Relaxed structures: SnS2

In SnS2, one Sn atom in 9 was replaced by Ru, Pd or Ir. All runs used one cell of 27 atoms, in which the atoms and the lattice relaxed.

Ru substituting for Sn in SnS2 (P-3m1), 1 in 9, spin-polarized, relaxed in r2SCAN+rVV10:
{"group": "R-3m", "cell": {"a": 10.946, "c": 17.627}, "sites": [["Ru", "3a", 0, 0, 0], ["S", "18h", 0.104, 0.208, 0.9223], ["S", "18h", 0.1102, 0.2204, 0.5838], ["S", "18h", 0.1103, 0.5551, 0.9162], ["Sn", "6c", 0, 0, 0.3314], ["Sn", "18f", 0, 0.3325, 0]]}

Ru substituting for Sn in SnS2 (P-3m1), 1 in 9, spin-polarized, relaxed in rVV10:
{"group": "R-3m", "cell": {"a": 11.239, "c": 16.896}, "sites": [["Ru", "3a", 0, 0, 0], ["S", "18h", 0.1028, 0.2055, 0.9191], ["S", "18h", 0.11, 0.22, 0.5786], ["S", "18h", 0.1111, 0.5555, 0.9119], ["Sn", "6c", 0, 0, 0.3324], ["Sn", "18f", 0, 0.3321, 0]]}

Pd substituting for Sn in SnS2 (P-3m1), 1 in 9, relaxed in r2SCAN+rVV10:
{"group": "R-3m", "cell": {"a": 10.921, "c": 17.845}, "sites": [["Pd", "3a", 0, 0, 0], ["S", "18h", 0.1045, 0.209, 0.9225], ["S", "18h", 0.1107, 0.2214, 0.5843], ["S", "18h", 0.111, 0.2221, 0.2506], ["Sn", "6c", 0, 0, 0.3336], ["Sn", "18f", 0, 0.3326, 0]]}

Pd substituting for Sn in SnS2 (P-3m1), 1 in 9, relaxed in rVV10:
{"group": "R-3m", "cell": {"a": 11.162, "c": 17.412}, "sites": [["Pd", "3a", 0, 0, 0], ["S", "18h", 0.1043, 0.2087, 0.9193], ["S", "18h", 0.1105, 0.2211, 0.5811], ["S", "18h", 0.111, 0.5555, 0.9136], ["Sn", "6c", 0, 0, 0.333], ["Sn", "18f", 0, 0.3326, 0]]}

Ir substituting for Sn in SnS2 (P-3m1), 1 in 9, relaxed in r2SCAN+rVV10:
{"group": "R-3m", "cell": {"a": 10.976, "c": 17.337}, "sites": [["Ir", "3a", 0, 0, 0], ["S", "18h", 0.1032, 0.2063, 0.9223], ["S", "18h", 0.11, 0.2201, 0.5821], ["S", "18h", 0.111, 0.2219, 0.2489], ["Sn", "6c", 0, 0, 0.3333], ["Sn", "18f", 0, 0.3326, 0]]}

Ir substituting for Sn in SnS2 (P-3m1), 1 in 9, relaxed in rVV10:
{"group": "R-3m", "cell": {"a": 11.239, "c": 16.893}, "sites": [["Ir", "3a", 0, 0, 0], ["S", "18h", 0.1023, 0.2047, 0.9192], ["S", "18h", 0.1101, 0.2201, 0.5779], ["S", "18h", 0.1107, 0.2213, 0.2459], ["Sn", "6c", 0, 0, 0.3345], ["Sn", "18f", 0, 0.332, 0]]}
